Relaxed structures: CoCNO2H5Cl2

One point defect at a time was put into CoCNO2H5Cl2: H vacancy (site 2 of 3); Co vacancy. The perfect cell has 48 atoms. Its lattice was held, and the atoms relaxed.

CoCNO2H5Cl2 (C2/c), spin-polarized, relaxed in r2SCAN+rVV10:
{"group": "C2/c", "cell": {"a": 7.526, "b": 11.285, "c": 6.803, "beta": 108.17}, "sites": [["C", "4e", 0, 0.2253, 0.25], ["Cl", "8f", 0.2341, 0.0439, 0.8292], ["Co", "4a", 0, 0, 0], ["H", "4e", 0, 0.3226, 0.25], ["H", "8f", 0.0159, 0.2692, 0.8793], ["H", "8f", 0.1136, 0.3761, 0.7708], ["N", "4e", 0, 0.3219, 0.75], ["O", "8f", 0.0069, 0.1753, 0.0869]]}

CoCNO2H5Cl2 (C2/c), spin-polarized, relaxed in rVV10:
{"group": "C2/c", "cell": {"a": 7.584, "b": 11.339, "c": 6.855, "beta": 107.09}, "sites": [["C", "4e", 0, 0.2269, 0.25], ["Cl", "8f", 0.2348, 0.0438, 0.8274], ["Co", "4a", 0, 0, 0], ["H", "4e", 0, 0.3242, 0.25], ["H", "8f", 0.0189, 0.2719, 0.8797], ["H", "8f", 0.1126, 0.3793, 0.7648], ["N", "4e", 0, 0.3248, 0.75], ["O", "8f", 0.0119, 0.177, 0.0879]]}

A neutral H vacancy (site 2 of 3) in CoCNO2H5Cl2 (C2/c), 48-atom cell, spin-polarized, relaxed in r2SCAN+rVV10:
47
Lattice="-7.5214 0 0.2636 1.8674 -5.6426 6.4024 1.8674 5.6426 6.4024" pbc="T T T"
Cl -2.078 -0.509 1.147
H -3.449 1.392 1.784
Cl -6.406 -0.481 2.355
O -0.876 1.992 2.632
Co -0.933 0.043 3.249
O -1.031 -1.926 3.833
H -1.329 3.027 4.034
H -5.147 -2.689 4.395
Cl -2.993 0.556 4.411
H -1.404 -3.585 4.899
C -1.408 -2.486 4.896
N -1.421 3.616 4.881
C -5.162 3.092 5.038
H -0.602 4.228 4.951
N -5.181 -1.968 5.108
H -5.157 1.995 5.051
H -6.035 -1.429 5.174
H -4.347 -1.404 5.189
Cl 0.165 0.574 5.359
H -1.51 3.025 5.727
O -1.787 -1.922 5.955
O -5.564 3.664 6.089
Co -1.894 0.044 6.523
O 1.744 -3.759 6.917
O -1.963 1.996 7.13
H 1.503 2.597 7.208
H -2.278 -3.004 7.297
Cl -3.943 -0.479 7.698
C 1.367 -3.139 7.938
H 1.366 -2.044 7.875
H -3.219 -4.213 8.021
H 0.599 1.396 7.989
N -2.389 -3.624 8.121
N 1.409 2.019 8.062
H 2.236 1.423 8.158
C -2.353 2.523 8.211
H -2.354 3.62 8.248
Cl -0.748 -0.499 8.625
H 1.299 2.632 8.892
H -2.476 -3.055 8.982
O -2.741 1.925 9.244
Co -2.829 -0.025 9.794
O -2.899 -1.997 10.382
Cl 2.599 0.431 10.678
H -0.373 -1.417 11.212
Cl -1.702 0.436 11.899
Co -3.783 -0.011 13.041

A neutral Co vacancy in CoCNO2H5Cl2 (C2/c), 48-atom cell, spin-polarized, relaxed in r2SCAN+rVV10:
{"group": "P-1", "cell": {"a": 7.526, "b": 8.736, "c": 8.736, "alpha": 80.47, "beta": 79.17, "gamma": 79.17}, "sites": [["C", "2i", 0.1074, 0.1285, 0.5916], ["C", "2i", 0.3897, 0.3571, 0.9134], ["Cl", "2i", 0.0584, 0.6354, 0.7376], ["Cl", "2i", 0.1818, 0.0519, 0.11], ["Cl", "2i", 0.3342, 0.4257, 0.3788], ["Cl", "2i", 0.4451, 0.8917, 0.7807], ["Co", "1d", 0.5, 0, 0], ["Co", "2i", 0.2363, 0.2517, 0.2603], ["H", "2i", 0.0292, 0.7366, 0.0078], ["H", "2i", 0.0787, 0.718, 0.1925], ["H", "2i", 0.1246, 0.0276, 0.6847], ["H", "2i", 0.1819, 0.5824, 0.0676], ["H", "2i", 0.2315, 0.7655, 0.0305], ["H", "2i", 0.2366, 0.7284, 0.459], ["H", "2i", 0.3033, 0.903, 0.4504], ["H", "2i", 0.3938, 0.4575, 0.8191], ["H", "2i", 0.4133, 0.7776, 0.323], ["H", "2i", 0.4371, 0.7328, 0.5133], ["N", "2i", 0.1303, 0.6997, 0.0754], ["N", "2i", 0.3478, 0.7853, 0.4373], ["O", "2i", 0.0087, 0.2528, 0.6216], ["O", "2i", 0.1964, 0.101, 0.4555], ["O", "2i", 0.2996, 0.3863, 0.0451], ["O", "2i", 0.4769, 0.2264, 0.879]]}

A neutral Co vacancy in CoCNO2H5Cl2 (C2/c), 48-atom cell, spin-polarized, relaxed in rVV10:
{"group": "P-1", "cell": {"a": 7.584, "b": 8.845, "c": 8.845, "alpha": 79.73, "beta": 78.4, "gamma": 78.4}, "sites": [["C", "2i", 0.1115, 0.1394, 0.6013], ["C", "2i", 0.3853, 0.3564, 0.9081], ["Cl", "2i", 0.0631, 0.6267, 0.7347], ["Cl", "2i", 0.1808, 0.052, 0.1185], ["Cl", "2i", 0.3419, 0.428, 0.3741], ["Cl", "2i", 0.4412, 0.8913, 0.7885], ["Co", "1d", 0.5, 0, 0], ["Co", "2i", 0.2291, 0.2578, 0.2654], ["H", "2i", 0.0265, 0.7419, 0.0051], ["H", "2i", 0.0886, 0.7181, 0.1848], ["H", "2i", 0.1482, 0.0496, 0.6995], ["H", "2i", 0.1856, 0.5856, 0.0559], ["H", "2i", 0.2333, 0.7689, 0.0157], ["H", "2i", 0.2342, 0.7368, 0.4569], ["H", "2i", 0.3057, 0.9066, 0.4571], ["H", "2i", 0.3892, 0.454, 0.8109], ["H", "2i", 0.4167, 0.7851, 0.3258], ["H", "2i", 0.4352, 0.731, 0.5164], ["N", "2i", 0.1335, 0.7028, 0.0662], ["N", "2i", 0.3481, 0.7899, 0.44], ["O", "2i", 0.006, 0.7432, 0.374], ["O", "2i", 0.1998, 0.1078, 0.4657], ["O", "2i", 0.2993, 0.3891, 0.04], ["O", "2i", 0.4705, 0.2235, 0.8745]]}
